Relaxed structures: TaVO5

Shear strain was applied to TaVO5 between [010] and [001]. The strain is the decrease of the right angle between them, in hundredths of a radian. Indices refer to the conventional cell of the ordered crystal (P21/m). Only the atoms relaxed in the strained cells.

TaVO5 (P21/m), +1.12% shear strain between [010] and [001], relaxed in PBE (VASP):
{"group": "P-1", "cell": {"a": 3.746, "b": 3.969, "c": 12.495, "alpha": 89.89, "beta": 89.36, "gamma": 90.0}, "sites": [["O", "2i", 0.2427, 0.5008, 0.0937], ["O", "2i", 0.2477, 0.9999, 0.5663], ["O", "2i", 0.2481, 0.9933, 0.2336], ["O", "2i", 0.2523, 0.0092, 0.9352], ["O", "2i", 0.256, 0.4898, 0.3873], ["Ta", "2i", 0.2532, 0.9571, 0.3863], ["V", "2i", 0.2359, 0.9049, 0.0932]]}

TaVO5 (P21/m), +2.25% shear strain between [010] and [001], relaxed in PBE (VASP):
{"group": "P-1", "cell": {"a": 3.746, "b": 3.969, "c": 12.495, "alpha": 89.89, "beta": 88.71, "gamma": 90.0}, "sites": [["O", "2i", 0.238, 0.5009, 0.0937], ["O", "2i", 0.2453, 0.9934, 0.2336], ["O", "2i", 0.2454, 0, 0.5663], ["O", "2i", 0.2546, 0.009, 0.9352], ["O", "2i", 0.2624, 0.4899, 0.3872], ["Ta", "2i", 0.2561, 0.9573, 0.3863], ["V", "2i", 0.2306, 0.9051, 0.0932]]}

TaVO5 (P21/m), +3.38% shear strain between [010] and [001], relaxed in PBE (VASP):
{"group": "P-1", "cell": {"a": 3.746, "b": 3.969, "c": 12.496, "alpha": 89.89, "beta": 88.06, "gamma": 90.0}, "sites": [["O", "2i", 0.2338, 0.5011, 0.0938], ["O", "2i", 0.2422, 0.9936, 0.2336], ["O", "2i", 0.2432, 0, 0.5661], ["O", "2i", 0.2568, 0.0088, 0.9352], ["O", "2i", 0.2686, 0.4902, 0.3869], ["Ta", "2i", 0.259, 0.9577, 0.3862], ["V", "2i", 0.2265, 0.9052, 0.0933]]}
